Monoclinic K2FeO2F4 from first principles

K2FeO2F4 was modelled from K2RuO2F4 (C2/m) by replacing Ru by Fe.

HSE06: hybrid DFT (VASP), gave the structure
r2SCAN: meta-GGA DFT (VASP), relaxed for itself
PBEsol+U: local-orbital DFT (SIESTA; U = 4.5 eV on Fe 3d), at the HSE06 geometry
MACE-MPA-0: machine-learned potential, relaxed for itself

Computing times, on virtual CPUs of a shared Intel Xeon server
Method | k-points | One run
HSE06 (VASP) | 4×4×4 | not given
r2SCAN (VASP) | 5×5×5 | not given
PBEsol+U (SIESTA) | 5×5×5 | 99 s on 2 CPUs
revTPSS (VASP) | 5×5×5 | not given
DD-r2SCANH (VASP) | 3×3×3 | not given
MACE-MPA-0 | n/a | under 1 s on 1 CPU
One run is the wall time to compute the 9-atom cell from scratch, at fixed geometry with those k-points, plus any analysis of its bands, orbitals and charges, which differs between methods. One run of DD-r2SCANH (VASP) leaves out the run for its permittivity. Semilocal runs correct the energies, forces and stresses of HSE06 (VASP) for a coarse k-mesh, and a single run's time leaves them out.

A machine-learned potential finds that this structure, once disturbed, distorts and gains at least 6 meV per atom. The properties listed below are for a state with no moment on Fe. The HSE06 k-mesh is coarse, which can put its gap about 0.05 eV off.

{"space_group": "C2/m (No. 12)", "abc_angstrom": [9.559, 5.868, 4.653], "angles": [90, 90.65, 90], "sites": [["O", "4i", 0.1219, 0, 0.236], ["F", "8j", 0.4058, 0.269, 0.1996], ["K", "4i", 0.657, 0, 0.2903], ["Fe", "2a", 0, 0, 0]]}

Band gap (eV): HSE06 gives 2.70, r2SCAN gives 0.98, PBEsol+U gives 1.54
Formation energy (eV/atom): HSE06 gives −1.667, r2SCAN gives −1.988
Volume per atom (Å³): HSE06 gives 14.50, r2SCAN gives 13.69, MACE-MPA-0 gives 15.38

In HSE06 the gap is nearly direct; the conduction edge is mainly Fe d and O p. In VASP, PBEsol gives a volume per atom of 13.78 Å³ (while in GPAW it gives 13.40 Å³). The hybrid DD-r2SCANH in the program VASP disagrees on the band gap, giving 3.88 eV.

At 0 K, MACE-MPA-0 finds it unstable, with imaginary vibration at the zone centre (down to 194i cm⁻¹).